Relaxed structures: KNbO3

A uniaxial stress strained KNbO3 along [001]. Positive strain is tensile. The atoms and the rest of the lattice relaxed, so that the only stress is the imposed one.

KNbO3 (P4mm), -2% uniaxial strain along [001], relaxed in r2SCAN (our DFT code):
{"group": "P4mm", "cell": {"a": 3.989, "c": 4.025}, "sites": [["K", "1a", 0, 0, 0.0037], ["Nb", "1b", 0.5, 0.5, 0.4894], ["O", "1b", 0.5, 0.5, 0.0259], ["O", "2c", 0, 0.5, 0.523]]}

KNbO3 (P4mm), -2% uniaxial strain along [001], relaxed in PBEsol (our DFT code):
{"group": "P4mm", "cell": {"a": 3.984, "c": 3.985}, "sites": [["K", "1a", 0, 0, 0.0056], ["Nb", "1b", 0.5, 0.5, 0.4944], ["O", "1b", 0.5, 0.5, 0.0216], ["O", "2c", 0, 0.5, 0.5216]]}

KNbO3 (P4mm), -2% uniaxial strain along [001], relaxed in HSE06 (our DFT code):
{"group": "P4mm", "cell": {"a": 3.967, "c": 4.063}, "sites": [["K", "1a", 0, 0, 0.0002], ["Nb", "1b", 0.5, 0.5, 0.4832], ["O", "1b", 0.5, 0.5, 0.0324], ["O", "2c", 0, 0.5, 0.5245]]}

KNbO3 (P4mm), -1% uniaxial strain along [001], relaxed in r2SCAN (our DFT code):
{"group": "P4mm", "cell": {"a": 3.982, "c": 4.066}, "sites": [["K", "1a", 0, 0, 0.0013], ["Nb", "1b", 0.5, 0.5, 0.4853], ["O", "1b", 0.5, 0.5, 0.0293], ["O", "2c", 0, 0.5, 0.5245]]}

KNbO3 (P4mm), -1% uniaxial strain along [001], relaxed in PBEsol (our DFT code):
{"group": "P4mm", "cell": {"a": 3.977, "c": 4.026}, "sites": [["K", "1a", 0, 0, 0.0031], ["Nb", "1b", 0.5, 0.5, 0.4898], ["O", "1b", 0.5, 0.5, 0.025], ["O", "2c", 0, 0.5, 0.5235]]}

KNbO3 (P4mm), -1% uniaxial strain along [001], relaxed in HSE06 (our DFT code):
{"group": "P4mm", "cell": {"a": 3.961, "c": 4.104}, "sites": [["K", "1a", 0, 0, 0.9979], ["Nb", "1b", 0.5, 0.5, 0.4802], ["O", "1b", 0.5, 0.5, 0.0356], ["O", "2c", 0, 0.5, 0.5256]]}

KNbO3 (P4mm), +1% uniaxial strain along [001], relaxed in r2SCAN (our DFT code):
{"group": "P4mm", "cell": {"a": 3.969, "c": 4.148}, "sites": [["K", "1a", 0, 0, 0.9966], ["Nb", "1b", 0.5, 0.5, 0.4788], ["O", "1b", 0.5, 0.5, 0.0358], ["O", "2c", 0, 0.5, 0.5269]]}

KNbO3 (P4mm), +1% uniaxial strain along [001], relaxed in PBEsol (our DFT code):
{"group": "P4mm", "cell": {"a": 3.963, "c": 4.107}, "sites": [["K", "1a", 0, 0, 0.998], ["Nb", "1b", 0.5, 0.5, 0.4822], ["O", "1b", 0.5, 0.5, 0.0317], ["O", "2c", 0, 0.5, 0.5265]]}

KNbO3 (P4mm), +1% uniaxial strain along [001], relaxed in HSE06 (our DFT code):
{"group": "P4mm", "cell": {"a": 3.949, "c": 4.187}, "sites": [["K", "1a", 0, 0, 0.9929], ["Nb", "1b", 0.5, 0.5, 0.4745], ["O", "1b", 0.5, 0.5, 0.0424], ["O", "2c", 0, 0.5, 0.5275]]}

KNbO3 (P4mm), +2% uniaxial strain along [001], relaxed in r2SCAN (our DFT code):
{"group": "P4mm", "cell": {"a": 3.962, "c": 4.189}, "sites": [["K", "1a", 0, 0, 0.9941], ["Nb", "1b", 0.5, 0.5, 0.4761], ["O", "1b", 0.5, 0.5, 0.039], ["O", "2c", 0, 0.5, 0.5279]]}

KNbO3 (P4mm), +2% uniaxial strain along [001], relaxed in PBEsol (our DFT code):
{"group": "P4mm", "cell": {"a": 3.956, "c": 4.148}, "sites": [["K", "1a", 0, 0, 0.9955], ["Nb", "1b", 0.5, 0.5, 0.4791], ["O", "1b", 0.5, 0.5, 0.0349], ["O", "2c", 0, 0.5, 0.5277]]}

KNbO3 (P4mm), +2% uniaxial strain along [001], relaxed in LDA (VASP):
{"group": "P4mm", "cell": {"a": 3.933, "c": 4.072}, "sites": [["K", "1a", 0, 0, 0.9989], ["Nb", "1b", 0.5, 0.5, 0.4851], ["O", "1b", 0.5, 0.5, 0.0278], ["O", "2c", 0, 0.5, 0.5266]]}

KNbO3 (P4mm), +2% uniaxial strain along [001], relaxed in r2SCAN+D3(BJ)-ATM (our DFT code):
{"group": "P4mm", "cell": {"a": 3.957, "c": 4.165}, "sites": [["K", "1a", 0, 0, 0.9954], ["Nb", "1b", 0.5, 0.5, 0.4774], ["O", "1b", 0.5, 0.5, 0.0368], ["O", "2c", 0, 0.5, 0.5277]]}

KNbO3 (P4mm), +2% uniaxial strain along [001], relaxed in HSE06 (our DFT code):
{"group": "P4mm", "cell": {"a": 3.943, "c": 4.229}, "sites": [["K", "1a", 0, 0, 0.9904], ["Nb", "1b", 0.5, 0.5, 0.4722], ["O", "1b", 0.5, 0.5, 0.0456], ["O", "2c", 0, 0.5, 0.5283]]}

KNbO3 (P4mm), +2% uniaxial strain along [001], other dimensions held, relaxed in r2SCAN (our DFT code):
{"group": "P4mm", "cell": {"a": 3.976, "c": 4.189}, "sites": [["K", "1a", 0, 0, 0.9943], ["Nb", "1b", 0.5, 0.5, 0.4765], ["O", "1b", 0.5, 0.5, 0.0395], ["O", "2c", 0, 0.5, 0.5273]]}

KNbO3 (P4mm), +2% uniaxial strain along [001], other dimensions held, relaxed in PBEsol (our DFT code):
{"group": "P4mm", "cell": {"a": 3.97, "c": 4.148}, "sites": [["K", "1a", 0, 0, 0.9958], ["Nb", "1b", 0.5, 0.5, 0.4797], ["O", "1b", 0.5, 0.5, 0.0354], ["O", "2c", 0, 0.5, 0.527]]}

KNbO3 (P4mm), +2% uniaxial strain along [001], other dimensions held, relaxed in HSE06 (our DFT code):
{"group": "P4mm", "cell": {"a": 3.955, "c": 4.229}, "sites": [["K", "1a", 0, 0, 0.9906], ["Nb", "1b", 0.5, 0.5, 0.4726], ["O", "1b", 0.5, 0.5, 0.0462], ["O", "2c", 0, 0.5, 0.5277]]}
